Crystal record: CsSiSe3 (P-1)

This crystal was derived from CsSnSe3 (P-1) by replacing Sn by Si. Relaxed with PBEsol (GPAW) in place of PBEsol (our DFT code), this cell has proportions that differ by 3%, so its geometry is uncertain.

The geometry is from r2SCAN (our DFT code, 500 eV cutoff) under symmetry constraints. Single-point runs followed with the hybrid HSE06 (VASP). Values from PBEsol (our DFT code) and the machine-learned potential PET-MAD-S 1.6+D3(BJ) follow a separate relaxation.

Computing times, on virtual CPUs of a shared AMD EPYC server
Method | k-points | One run
r2SCAN (our DFT code) | 4×4×4 | 96 s on 1 CPU
PBEsol (our DFT code) | 4×4×4 | 66 s on 1 CPU
rSCAN (VASP) | 4×4×4 | not given
TASK (GPAW) | 4×4×4 | not given
HSE06 (VASP) | 3×2×2 | not given
DSH (our DFT code) | 3×2×2 | 77 s on 1 CPU
PET-MAD-S 1.6+D3(BJ) | n/a | under 1 s on 1 CPU
One run is the wall time to compute the 10-atom cell from scratch, at fixed geometry with those k-points, plus any analysis of its bands, orbitals and charges, which differs between methods. One run of DSH (our DFT code) leaves out the run for its permittivity.

data_CsSiSe3
_symmetry_space_group_name_H-M 'P-1'
_symmetry_Int_Tables_number 2
_cell_length_a 6.94
_cell_length_b 7.367
_cell_length_c 7.816
_cell_angle_alpha 103.34
_cell_angle_beta 100.15
_cell_angle_gamma 114.4
loop_
_atom_site_label
_atom_site_fract_x
_atom_site_fract_y
_atom_site_fract_z
Se1 0.1823 0.6559 0.5881
Se2 0.2327 0.2032 0.6639
Se3 0.3041 0.9 0.2236
Si1 0.1412 0.8862 0.4403
Cs1 0.2199 0.3403 0.1688

Si has 4 Se at 2.19 to 2.34 Å.

At 0 K, r2SCAN finds no imaginary vibration at the zone centre.

Property | r2SCAN | HSE06 | PBEsol | PET-MAD-S 1.6+D3(BJ)
Band gap (eV) | 1.82 | 2.42 | 1.53 | n/a
Formation energy (eV/atom) | −0.868 | n/a | −0.748 | −0.871
Volume per atom (Å³) | 33.71 | n/a | 31.57 | 31.85
Mean static permittivity | 8.3 | n/a | 11.6 | n/a
Bulk modulus (GPa) | n/a | n/a | 15 | 16
Harmonic-mean electron mass (m_e) | 0.780 | n/a | n/a | n/a

In r2SCAN the gap is indirect; the valence edge is mainly Se p. The hybrid DSH in our DFT code disagrees on the band gap, giving 3.09 eV.